CoNiPd4 (Amm2)

CoNiPd4 was modelled from IrNi5 (Amm2) by replacing 80% of the Ni by Pd in an ordered pattern, then replacing Ir by Co. The last r2SCAN run on this cell left a force of 0.12 eV/Å and a stress of 1.2 GPa, so it isn't at rest in the electronic state that this run found.

Method
Structure relaxed by r2SCAN in the program VASP. Relaxed separately: PBEsol (VASP), the machine-learned potential PET-OMat-S and vdW-DF2 (VASP).

Computing times, on virtual CPUs of a shared Intel Xeon server
Method | k-points | One run
r2SCAN (VASP) | 14×8×14 | not given
PBEsol (VASP) | 14×8×14 | not given
vdW-DF2 (VASP) | 14×8×14 | not given
PET-OMat-S | n/a | under 1 s on 1 CPU
PBEsol+DMFT (w2dynamics) | 14×8×14 | 24 min on 16 CPUs
One run is the wall time to compute the 6-atom cell from scratch, at fixed geometry with those k-points, plus any analysis of its bands, orbitals and charges, which differs between methods. DMFT's k-points and times are for primitive cells, which can have fewer atoms, and one run covers its bands and all the iterations of its loop.

r2SCAN tends to overstate a metal's moments. vdW-DF2 is the second nonlocal van der Waals functional, made for molecules. The density of states is a broadened average over interpolated bands, and can be 20% or more from the value at the Fermi level itself. Bulk CoNiPd4 was computed with parallel spins. At its relaxed geometry under PBEsol, one antiparallel start ends about 130 meV per magnetic atom higher, and no other order was tried.

Structure
The crystal is orthorhombic (Amm2). Its primitive cell in extended XYZ format, in Å:
6
Lattice="-2.7191 0 0 0 -4.4753 0 1.3596 0 6.8678" pbc="T T T"
Pd -1.36 0 6.813
Pd -1.36 0 2.347
Pd -1.36 -2.238 3.882
Pd 0 -2.238 6.262
Ni 0 0 4.594
Co 0 -2.238 1.624

Properties
Property | r2SCAN | PBEsol | PET-OMat-S | vdW-DF2
Formation energy (eV/atom) | 0.029 | 0.068 | 0.048 | 0.059
Spin moment per atom (μB) | 0.72 | 0.70 | n/a | 0.67
Volume per atom (Å³) | 13.93 | 13.40 | 14.05 | 15.53
Bulk modulus (GPa) | n/a | n/a | 163 | n/a
Density of states at E_F (states/eV per atom) | 0.90 | 1.46 | n/a | 1.51

It has no band gap in r2SCAN, and the states at the Fermi level are mainly Pd d and Co d. Dynamical mean-field theory (PBEsol+DMFT in w2dynamics; U = 7.3 eV and J = 0.88 eV on Co d; U = 8.5 eV and J = 0.93 eV on Ni d; U = 5.1 eV and J = 0.7 eV on Pd d) describes the paramagnet at 600 K. Such results depend on U and J. The paramagnet is a bad metal, in which d electrons of Co scatter too strongly to form quasiparticles, so it has no mass enhancement. It has unscreened d moments of up to 1.9 μB.

Stability
At 0 K, PET-OMat-S finds no imaginary vibration in a supercell of 48 atoms. In r2SCAN it is unstable against its elements.